Crystal record: BaSb2O4 (R-3m)

This crystal was derived from BaBi2O4 (R-3m) by replacing Bi by Sb.

How was it computed?
Structure relaxed by HSE06+D3 in the program VASP. Relaxed separately: r2SCAN+D3(BJ) (our DFT code) and the machine-learned potential SevenNet-0+D3(BJ).

Computing times, on virtual CPUs of a shared AMD EPYC server
Method | k-points | One run
HSE06+D3 (VASP) | 3×3×3 | not given
r2SCAN+D3(BJ) (our DFT code) | 8×8×8 | 47 s on 1 CPU
rMGGAC (VASP) | 8×8×8 | not given
r2SCAN+D4 (VASP) | 8×8×8 | not given
revM06 (VASP) | 4×4×4 | not given
G0W0@r2SCAN (VASP) | 4×4×4 | not given
evGW0@r2SCAN (VASP) | 3×3×3 | not given
G0W0+BSE (VASP) | 7×7×7 | not given
SevenNet-0+D3(BJ) | n/a | under 1 s on 1 CPU
One run is the wall time to compute the 7-atom cell from scratch, at fixed geometry with those k-points, plus any analysis of its bands, orbitals and charges, which differs between methods. Semilocal runs correct the energies, forces and stresses of HSE06+D3 (VASP) for a coarse k-mesh, and a single run's time leaves them out. The time of a method with +BSE in its name includes its semilocal bands and screening, but not the run whose gap it borrows.

A machine-learned potential finds that this structure, once disturbed, distorts and gains at least 116 meV per atom. Spin-orbit coupling is left out of the properties listed below, though the crystal holds Sb. HSE06+D3 (VASP): In tests on layered crystals, this functional mostly had a layer's own lattice within 1%, but put the layers 2 to 3% too far apart. The HSE06+D3 k-mesh is coarse, which can put its gap about 0.1 eV off.

What does the calculation predict?
Band gap (eV): HSE06+D3 gives 2.93, r2SCAN+D3(BJ) gives 2.30
Formation energy (eV/atom): r2SCAN+D3(BJ) gives −1.776, SevenNet-0+D3(BJ) gives −1.775
Volume per atom (Å³): HSE06+D3 gives 19.62, r2SCAN+D3(BJ) gives 19.34, SevenNet-0+D3(BJ) gives 19.48
Harmonic-mean electron mass (m_e): r2SCAN+D3(BJ) gives 1.441

In HSE06+D3 the gap is indirect. The self-consistent evGW0@r2SCAN in the program VASP gives a band gap of 3.16 eV. Local-orbital optB88-vdW in the program CP2K disagrees on the harmonic-mean electron mass, giving 2.612 m_e. revM06 typically makes a semiconductor's gap 1.3 eV too wide. The hybrid revM06 in the program VASP disagrees on the band gap, giving 4.38 eV. Excitons were added by the Bethe-Salpeter equation (G0W0+BSE, in VASP), on r2SCAN bands moved rigidly to the gap of G0W0@r2SCAN. In tests, such excitons' binding energies lay 10 to 90% above those of published calculations. The ions are held still. In a polar crystal their screening weakens the real binding, at times severalfold if it is well under 1 eV. The equation's k-mesh and limited bands can put its refractive index 5% off, or 10% near the absorption edge. Too narrow a borrowed gap puts the excitons too low by as much, and an index too high. In G0W0+BSE, the lowest direct exciton's binding energy is 0.56 eV, the lowest bright exciton's energy is 3.00 eV and the mean refractive index at 589 nm is 2.51. The binding energy counts from the smallest direct gap, and that exciton is bright.

What is known of its stability?
At 0 K, HSE06+D3 finds no imaginary vibration at the zone centre, though rVV10 in our DFT code finds it unstable against strain.

Where are the atoms?
data_BaSb2O4
_symmetry_space_group_name_H-M 'R-3m'
_symmetry_Int_Tables_number 166
_cell_length_a 3.893
_cell_length_b 3.893
_cell_length_c 31.407
_cell_angle_alpha 90
_cell_angle_beta 90
_cell_angle_gamma 120
loop_
_atom_site_label
_atom_site_fract_x
_atom_site_fract_y
_atom_site_fract_z
O1 0 0 0.1014
O2 0 0 0.29
Ba1 0 0 0
Sb1 0 0 0.2293